Relaxed structures: HfTiGe

Films of HfTiGe with (001) faces were cut to different thicknesses. Each has the bulk's composition, and bare surfaces. Indices refer to the conventional cell of the ordered crystal (I4/mmm). The in-plane lattice was held at the bulk's, and all atoms relaxed.

HfTiGe (I4/mmm), relaxed in r2SCAN+SOC:
{"group": "I4/mmm", "cell": {"a": 3.781, "c": 14.776}, "sites": [["Ge", "4e", 0, 0, 0.3682], ["Hf", "4e", 0, 0, 0.179], ["Ti", "4c", 0, 0.5, 0]]}

The (001) surface of HfTiGe (I4/mmm), 7.4 Å film, relaxed in r2SCAN:
6
Lattice="3.7808 0 0 0 3.7808 0 0 0 18.2843" pbc="T T F"
Hf 1.89 1.89 6.697
Ge 0 0 7.129
Ti 1.89 0 9.142
Ti 0 1.89 9.142
Ge 0 0 11.155
Hf 1.89 1.89 11.587

The (001) surface of HfTiGe (I4/mmm), 7.4 Å film, relaxed in PBEsol:
6
Lattice="3.7452 0 0 0 3.7452 0 0 0 18.2843" pbc="T T F"
Hf 1.873 1.873 6.705
Ge 0 0 7.156
Ti 1.873 0 9.142
Ti 0 1.873 9.142
Ge 0 0 11.129
Hf 1.873 1.873 11.58

The (001) surface of HfTiGe (I4/mmm), 7.4 Å film, relaxed in r2SCAN+SOC:
6
Lattice="3.7807 0 0 0 3.7807 0 0 0 18.2843" pbc="T T F"
Hf 1.89 1.89 6.703
Ge 0 0 7.125
Ti 1.89 0 9.142
Ti 0 1.89 9.142
Ge 0 0 11.159
Hf 1.89 1.89 11.581

The (001) surface of HfTiGe (I4/mmm), 14.7 Å film, relaxed in r2SCAN:
12
Lattice="3.7808 0 0 0 3.7808 0 0 0 25.6411" pbc="T T F"
Hf 1.89 1.89 6.734
Ge 0 0 7.119
Ti 1.89 0 9.1
Ti 0 1.89 9.1
Ge 0 0 11.076
Hf 1.89 1.89 11.778
Hf 0 0 13.864
Ge 1.89 1.89 14.565
Ti 1.89 0 16.541
Ti 0 1.89 16.541
Ge 1.89 1.89 18.522
Hf 0 0 18.907

The (001) surface of HfTiGe (I4/mmm), 14.7 Å film, relaxed in PBEsol:
12
Lattice="3.7452 0 0 0 3.7452 0 0 0 25.6411" pbc="T T F"
Hf 1.873 1.873 6.76
Ge 0 0 7.16
Ti 1.873 0 9.123
Ti 0 1.873 9.123
Ge 0 0 11.087
Hf 1.873 1.873 11.786
Hf 0 0 13.855
Ge 1.873 1.873 14.554
Ti 1.873 0 16.518
Ti 0 1.873 16.518
Ge 1.873 1.873 18.481
Hf 0 0 18.882

The (001) surface of HfTiGe (I4/mmm), 14.7 Å film, relaxed in r2SCAN+SOC:
12
Lattice="3.7807 0 0 0 3.7807 0 0 0 25.6411" pbc="T T F"
Hf 1.89 1.89 6.739
Ge 0 0 7.121
Ti 1.89 0 9.104
Ti 0 1.89 9.104
Ge 0 0 11.079
Hf 1.89 1.89 11.778
Hf 0 0 13.863
Ge 1.89 1.89 14.563
Ti 1.89 0 16.538
Ti 0 1.89 16.538
Ge 1.89 1.89 18.52
Hf 0 0 18.902

The (001) surface of HfTiGe (I4/mmm), 22.1 Å film, relaxed in r2SCAN:
18
Lattice="3.7808 0 0 0 3.7808 0 0 0 32.9979" pbc="T T F"
Hf 1.89 1.89 6.714
Ge 0 0 7.101
Ti 1.89 0 9.081
Ti 0 1.89 9.081
Ge 0 0 11.054
Hf 1.89 1.89 11.756
Hf 0 0 13.849
Ge 1.89 1.89 14.549
Ti 1.89 0 16.499
Ti 0 1.89 16.499
Ge 1.89 1.89 18.449
Hf 0 0 19.149
Hf 1.89 1.89 21.242
Ge 0 0 21.943
Ti 1.89 0 23.917
Ti 0 1.89 23.917
Ge 0 0 25.897
Hf 1.89 1.89 26.284

The (001) surface of HfTiGe (I4/mmm), 22.1 Å film, relaxed in PBEsol:
18
Lattice="3.7452 0 0 0 3.7452 0 0 0 32.9979" pbc="T T F"
Hf 1.873 1.873 6.758
Ge 0 0 7.163
Ti 1.873 0 9.125
Ti 0 1.873 9.125
Ge 0 0 11.086
Hf 1.873 1.873 11.784
Hf 0 0 13.857
Ge 1.873 1.873 14.558
Ti 1.873 0 16.499
Ti 0 1.873 16.499
Ge 1.873 1.873 18.44
Hf 0 0 19.14
Hf 1.873 1.873 21.214
Ge 0 0 21.912
Ti 1.873 0 23.873
Ti 0 1.873 23.873
Ge 0 0 25.835
Hf 1.873 1.873 26.24

The (001) surface of HfTiGe (I4/mmm), 22.1 Å film, relaxed in r2SCAN+SOC:
18
Lattice="3.7807 0 0 0 3.7807 0 0 0 32.9979" pbc="T T F"
Hf 1.89 1.89 6.723
Ge 0 0 7.105
Ti 1.89 0 9.088
Ti 0 1.89 9.088
Ge 0 0 11.061
Hf 1.89 1.89 11.76
Hf 0 0 13.852
Ge 1.89 1.89 14.55
Ti 1.89 0 16.499
Ti 0 1.89 16.499
Ge 1.89 1.89 18.448
Hf 0 0 19.146
Hf 1.89 1.89 21.238
Ge 0 0 21.937
Ti 1.89 0 23.909
Ti 0 1.89 23.909
Ge 0 0 25.893
Hf 1.89 1.89 26.275
